Relaxed structures: ScAl4N5

In ScAl4N5, every Al atom was replaced by B, Ga or In. Each began in the structure of ScAl4N5, and the atoms and the lattice relaxed within its symmetry.

ScAl4N5 (I-4m2), relaxed in LDA (VASP):
{"group": "I-4m2", "cell": {"a": 3.136, "c": 22.305}, "sites": [["Al", "4e", 0, 0, 0.2024], ["Al", "4e", 0, 0, 0.3932], ["N", "2c", 0, 0.5, 0.25], ["N", "4f", 0, 0.5, 0.0588], ["N", "4f", 0, 0.5, 0.6547], ["Sc", "2a", 0, 0, 0]]}

ScAl4N5 (I-4m2), relaxed in MS-PBEl (VASP):
{"group": "I-4m2", "cell": {"a": 3.174, "c": 22.571}, "sites": [["Al", "4e", 0, 0, 0.2026], ["Al", "4e", 0, 0, 0.3925], ["N", "2c", 0, 0.5, 0.25], ["N", "4f", 0, 0.5, 0.0598], ["N", "4f", 0, 0.5, 0.6552], ["Sc", "2a", 0, 0, 0]]}

ScB4N5 (I-4m2), unstable to distortion according to a learned potential, relaxed in PBEsol (our DFT code):
{"group": "I-4m2", "cell": {"a": 2.652, "c": 20.255}, "sites": [["B", "4e", 0, 0, 0.2063], ["B", "4e", 0, 0, 0.3819], ["N", "2c", 0, 0.5, 0.25], ["N", "4f", 0, 0.5, 0.076], ["N", "4f", 0, 0.5, 0.6629], ["Sc", "2a", 0, 0, 0]]}

ScB4N5 (I-4m2), unstable to distortion according to a learned potential, relaxed in LDA (VASP):
{"group": "I-4m2", "cell": {"a": 2.635, "c": 20.161}, "sites": [["B", "4e", 0, 0, 0.2063], ["B", "4e", 0, 0, 0.3818], ["N", "2c", 0, 0.5, 0.25], ["N", "4f", 0, 0.5, 0.0763], ["N", "4f", 0, 0.5, 0.663], ["Sc", "2a", 0, 0, 0]]}

ScB4N5 (I-4m2), unstable to distortion according to a learned potential, relaxed in MS-PBEl (VASP):
{"group": "I-4m2", "cell": {"a": 2.689, "c": 20.215}, "sites": [["B", "4e", 0, 0, 0.2061], ["B", "4e", 0, 0, 0.3821], ["N", "2c", 0, 0.5, 0.25], ["N", "4f", 0, 0.5, 0.0752], ["N", "4f", 0, 0.5, 0.6625], ["Sc", "2a", 0, 0, 0]]}

ScGa4N5 (I-4m2), relaxed in LDA (VASP):
{"group": "I-4m2", "cell": {"a": 3.202, "c": 22.691}, "sites": [["Ga", "4e", 0, 0, 0.2017], ["Ga", "4e", 0, 0, 0.3952], ["N", "2c", 0, 0.5, 0.25], ["N", "4f", 0, 0.5, 0.0562], ["N", "4f", 0, 0.5, 0.6535], ["Sc", "2a", 0, 0, 0]]}

ScGa4N5 (I-4m2), relaxed in MS-PBEl (VASP):
{"group": "I-4m2", "cell": {"a": 3.253, "c": 22.992}, "sites": [["Ga", "4e", 0, 0, 0.201], ["Ga", "4e", 0, 0, 0.3956], ["N", "2c", 0, 0.5, 0.25], ["N", "4f", 0, 0.5, 0.0564], ["N", "4f", 0, 0.5, 0.6529], ["Sc", "2a", 0, 0, 0]]}

ScIn4N5 (I-4m2), relaxed in LDA (VASP):
{"group": "I-4m2", "cell": {"a": 3.49, "c": 24.399}, "sites": [["In", "4e", 0, 0, 0.1992], ["In", "4e", 0, 0, 0.4026], ["N", "2c", 0, 0.5, 0.25], ["N", "4f", 0, 0.5, 0.0462], ["N", "4f", 0, 0.5, 0.6484], ["Sc", "2a", 0, 0, 0]]}

ScIn4N5 (I-4m2), relaxed in MS-PBEl (VASP):
{"group": "I-4m2", "cell": {"a": 3.556, "c": 24.883}, "sites": [["In", "4e", 0, 0, 0.1993], ["In", "4e", 0, 0, 0.4021], ["N", "2c", 0, 0.5, 0.25], ["N", "4f", 0, 0.5, 0.0466], ["N", "4f", 0, 0.5, 0.6487], ["Sc", "2a", 0, 0, 0]]}

ScGa4N5 (I-4m2), held on the lattice of ScAl4N5, relaxed in LDA (VASP):
{"group": "I-4m2", "cell": {"a": 3.136, "c": 22.305}, "sites": [["Ga", "4e", 0, 0, 0.2017], ["Ga", "4e", 0, 0, 0.3951], ["N", "2c", 0, 0.5, 0.25], ["N", "4f", 0, 0.5, 0.0564], ["N", "4f", 0, 0.5, 0.6535], ["Sc", "2a", 0, 0, 0]]}

ScGa4N5 (I-4m2), held on the lattice of ScAl4N5, relaxed in MS-PBEl (VASP):
{"group": "I-4m2", "cell": {"a": 3.174, "c": 22.571}, "sites": [["Ga", "4e", 0, 0, 0.2019], ["Ga", "4e", 0, 0, 0.3944], ["N", "2c", 0, 0.5, 0.25], ["N", "4f", 0, 0.5, 0.0572], ["N", "4f", 0, 0.5, 0.654], ["Sc", "2a", 0, 0, 0]]}
